Relaxed structures: NbW3MoC5

One point defect at a time was put into NbW3MoC5: C vacancy (site 2 of 5); C vacancy (site 3 of 5); Mo vacancy. The perfect cell has 40 atoms. Its lattice was held, and the atoms relaxed.

NbW3MoC5 (P3m1), relaxed in PBEsol:
{"group": "P3m1", "cell": {"a": 2.918, "c": 14.173}, "sites": [["C", "1c", "2/3", "1/3", 0.1063], ["C", "1c", "2/3", "1/3", 0.3015], ["C", "1c", "2/3", "1/3", 0.4997], ["C", "1c", "2/3", "1/3", 0.6981], ["C", "1c", "2/3", "1/3", 0.8946], ["Mo", "1a", 0, 0, 0.2014], ["Nb", "1a", 0, 0, 0.0005], ["W", "1a", 0, 0, 0.4], ["W", "1a", 0, 0, 0.5993], ["W", "1a", 0, 0, 0.7988]]}

A neutral C vacancy (site 2 of 5) in NbW3MoC5 (P3m1), 40-atom cell, relaxed in r2SCAN:
{"group": "P3m1", "cell": {"a": 5.87, "c": 14.225}, "sites": [["C", "1a", 0, 0, 0.1097], ["C", "1a", 0, 0, 0.4971], ["C", "1a", 0, 0, 0.6978], ["C", "1a", 0, 0, 0.8932], ["C", "3d", 0.0001, 0.5001, 0.8935], ["C", "3d", 0.002, 0.501, 0.3022], ["C", "3d", 0.0025, 0.5013, 0.4997], ["C", "3d", 0.0037, 0.5019, 0.1065], ["C", "3d", 0.5, 0, 0.6974], ["Mo", "1c", "2/3", "1/3", 0.7988], ["Mo", "3d", 0.1666, 0.3332, 0.7986], ["Nb", "1c", "2/3", "1/3", 0.9982], ["Nb", "3d", 0.1664, 0.3329, 0.9993], ["W", "1c", "2/3", "1/3", 0.2024], ["W", "1c", "2/3", "1/3", 0.4008], ["W", "1c", "2/3", "1/3", 0.6011], ["W", "3d", 0.1661, 0.3321, 0.6001], ["W", "3d", 0.1683, 0.3366, 0.2001], ["W", "3d", 0.1684, 0.3369, 0.4023]]}

A neutral C vacancy (site 2 of 5) in NbW3MoC5 (P3m1), 40-atom cell, relaxed in PBEsol:
{"group": "P3m1", "cell": {"a": 5.835, "c": 14.173}, "sites": [["C", "1a", 0, 0, 0.1076], ["C", "1a", 0, 0, 0.4981], ["C", "1a", 0, 0, 0.6985], ["C", "1a", 0, 0, 0.8935], ["C", "3d", 0.0022, 0.5011, 0.3019], ["C", "3d", 0.0025, 0.5013, 0.4998], ["C", "3d", 0.0036, 0.5018, 0.1059], ["C", "3d", 0.5, 0, 0.8937], ["C", "3d", 0.5, 0, 0.6981], ["Mo", "1c", "2/3", "1/3", 0.7989], ["Mo", "3d", 0.1666, 0.3332, 0.7987], ["Nb", "1c", "2/3", "1/3", 0.9984], ["Nb", "3d", 0.1664, 0.3329, 0.9992], ["W", "1c", "2/3", "1/3", 0.2021], ["W", "1c", "2/3", "1/3", 0.4008], ["W", "1c", "2/3", "1/3", 0.6011], ["W", "3d", 0.166, 0.3321, 0.6002], ["W", "3d", 0.1674, 0.3347, 0.2], ["W", "3d", 0.1676, 0.3353, 0.4021]]}

A neutral C vacancy (site 3 of 5) in NbW3MoC5 (P3m1), 40-atom cell, relaxed in r2SCAN:
{"group": "P3m1", "cell": {"a": 5.87, "c": 14.225}, "sites": [["C", "1a", 0, 0, 0.1062], ["C", "1a", 0, 0, 0.3046], ["C", "1a", 0, 0, 0.6951], ["C", "1a", 0, 0, 0.8933], ["C", "3d", 0.0021, 0.5011, 0.5002], ["C", "3d", 0.0029, 0.5015, 0.3028], ["C", "3d", 0.003, 0.5015, 0.6973], ["C", "3d", 0.5001, 0.0001, 0.8931], ["C", "3d", 0.5001, 0.0001, 0.1064], ["Mo", "1c", "2/3", "1/3", 0.7997], ["Mo", "3d", 0.166, 0.3319, 0.7987], ["Nb", "1c", "2/3", "1/3", 0.9997], ["Nb", "3d", 0.1667, 0.3335, 0.9997], ["W", "1c", "2/3", "1/3", 0.2003], ["W", "1c", "2/3", "1/3", 0.401], ["W", "1c", "2/3", "1/3", 0.5997], ["W", "3d", 0.1659, 0.3318, 0.2013], ["W", "3d", 0.168, 0.3361, 0.6015], ["W", "3d", 0.1681, 0.3361, 0.3992]]}

A neutral C vacancy (site 3 of 5) in NbW3MoC5 (P3m1), 40-atom cell, relaxed in PBEsol:
{"group": "P3m1", "cell": {"a": 5.835, "c": 14.173}, "sites": [["C", "1a", 0, 0, 0.1054], ["C", "1a", 0, 0, 0.3036], ["C", "1a", 0, 0, 0.6966], ["C", "1a", 0, 0, 0.8937], ["C", "3d", 0.0021, 0.5011, 0.5003], ["C", "3d", 0.0029, 0.5015, 0.3025], ["C", "3d", 0.0031, 0.5015, 0.6979], ["C", "3d", 0.5001, 0.0002, 0.8934], ["C", "3d", 0.5001, 0.0002, 0.1057], ["Mo", "1c", "2/3", "1/3", 0.7996], ["Mo", "3d", 0.1659, 0.3319, 0.7988], ["Nb", "1c", "2/3", "1/3", 0.9996], ["Nb", "3d", 0.1668, 0.3336, 0.9995], ["W", "1c", "2/3", "1/3", 0.2003], ["W", "1c", "2/3", "1/3", 0.4009], ["W", "1c", "2/3", "1/3", 0.5999], ["W", "3d", 0.1659, 0.3318, 0.2011], ["W", "3d", 0.1673, 0.3345, 0.6015], ["W", "3d", 0.1673, 0.3346, 0.3993]]}

A neutral Mo vacancy in NbW3MoC5 (P3m1), 40-atom cell, relaxed in r2SCAN:
{"group": "P3m1", "cell": {"a": 5.87, "c": 14.225}, "sites": [["C", "1c", "2/3", "1/3", 0.1081], ["C", "1c", "2/3", "1/3", 0.3021], ["C", "1c", "2/3", "1/3", 0.4985], ["C", "1c", "2/3", "1/3", 0.7008], ["C", "1c", "2/3", "1/3", 0.8903], ["C", "3d", 0.1528, 0.3056, 0.8961], ["C", "3d", 0.1586, 0.3172, 0.6946], ["C", "3d", 0.1667, 0.3335, 0.5017], ["C", "3d", 0.1673, 0.3347, 0.1041], ["C", "3d", 0.1676, 0.3352, 0.3023], ["Mo", "3d", 0.3189, 0.1594, 0.7994], ["Nb", "1b", "1/3", "2/3", 0.9906], ["Nb", "3d", 0.3368, 0.1684, 0.9992], ["W", "1b", "1/3", "2/3", 0.1996], ["W", "1b", "1/3", "2/3", 0.4019], ["W", "1b", "1/3", "2/3", 0.6067], ["W", "3d", 0.333, 0.1665, 0.2012], ["W", "3d", 0.3336, 0.1668, 0.601], ["W", "3d", 0.3336, 0.1668, 0.4013]]}

A neutral Mo vacancy in NbW3MoC5 (P3m1), 40-atom cell, relaxed in PBEsol:
{"group": "P3m1", "cell": {"a": 5.835, "c": 14.173}, "sites": [["C", "1b", "1/3", "2/3", 0.1074], ["C", "1b", "1/3", "2/3", 0.3018], ["C", "1b", "1/3", "2/3", 0.4987], ["C", "1b", "1/3", "2/3", 0.7009], ["C", "1b", "1/3", "2/3", 0.8908], ["C", "3d", 0.3314, 0.1657, 0.302], ["C", "3d", 0.3318, 0.1659, 0.1035], ["C", "3d", 0.333, 0.1665, 0.5017], ["C", "3d", 0.3491, 0.1746, 0.6955], ["C", "3d", 0.3613, 0.1806, 0.8964], ["Mo", "3d", 0.5061, 0.0123, 0.7994], ["Nb", "1a", 0, 0, 0.9905], ["Nb", "3d", 0.0029, 0.5014, 0.9991], ["W", "1a", 0, 0, 0.1995], ["W", "1a", 0, 0, 0.4019], ["W", "1a", 0, 0, 0.6066], ["W", "3d", 0.0002, 0.5001, 0.6011], ["W", "3d", 0.0002, 0.5001, 0.4013], ["W", "3d", 0.5001, 0.0003, 0.201]]}
